Crystal record: Nb5V5Cr2 (Pmma)

Nb5V5Cr2 was built from V5Cr (Cmmm) by making a 2 + 2 superlattice of V and Nb (100) planes ({110} on the underlying cubic axes).

r2SCAN: meta-GGA DFT (VASP), gave the structure
PBEsol: plane-wave DFT (Quantum ESPRESSO), relaxed for itself
MACE-MPA-0: machine-learned potential, relaxed for itself

Computing times, on virtual CPUs of a shared Intel Xeon server
Method | k-points | One run
r2SCAN (VASP) | 11×4×3 | not given
PBEsol (Quantum ESPRESSO) | 11×4×3 | 22 min on 16 CPUs
MACE-MPA-0 | n/a | 1 s on 1 CPU
One run is the wall time to compute the 24-atom cell from scratch, at fixed geometry with those k-points, plus any analysis of its bands, orbitals and charges, which differs between methods.

The properties listed below are for a state with no moment on Cr. The density of states is a broadened average over interpolated bands, and can be 20% or more from the value at the Fermi level itself.

data_Nb5V5Cr2
_symmetry_space_group_name_H-M 'Pmma'
_symmetry_Int_Tables_number 51
_cell_length_a 13.296
_cell_length_b 3.113
_cell_length_c 8.668
_cell_angle_alpha 90
_cell_angle_beta 90
_cell_angle_gamma 90
loop_
_atom_site_label
_atom_site_fract_x
_atom_site_fract_y
_atom_site_fract_z
Nb1 0.25 0 0.3655
V1 0.75 0 0.1102
Nb2 0.0937 0 0.6408
V2 0.0888 0 0.1094
Nb3 0.0827 0.5 0.3614
V3 0.5827 0.5 0.1071
Cr1 0.25 0.5 0.643
Cr2 0.25 0.5 0.1064

Method | Formation energy (eV/atom) | Volume per atom (Å³) | Bulk modulus (GPa) | Density of states within 0.4 eV of E_F (states/eV per atom)
r2SCAN | 0.096 | 14.95 | n/a | 1.16
PBEsol | 0.049 | 14.57 | n/a | 1.20
MACE-MPA-0 | 0.045 | 15.19 | 189 | n/a

It has no band gap in r2SCAN, and the states at the Fermi level are mainly V d and Nb d.

At 0 K, MACE-MPA-0 finds no imaginary vibration in a supercell of 48 atoms. In r2SCAN it is unstable against its elements.